Relaxed structures: Ga2PAs

In Ga2PAs, every Ga atom was replaced by Al or In. Each began in the structure of Ga2PAs, and the atoms and the lattice relaxed within its symmetry.

Al2PAs (R3m), held on the lattice of Ga2PAs, relaxed in PBEsol (VASP):
{"group": "R3m", "cell": {"a": 3.922, "c": 19.223}, "sites": [["Al", "3a", 0, 0, 0.0025], ["Al", "3a", 0, 0, 0.4974], ["As", "3a", 0, 0, 0.8754], ["P", "3a", 0, 0, 0.3746]]}
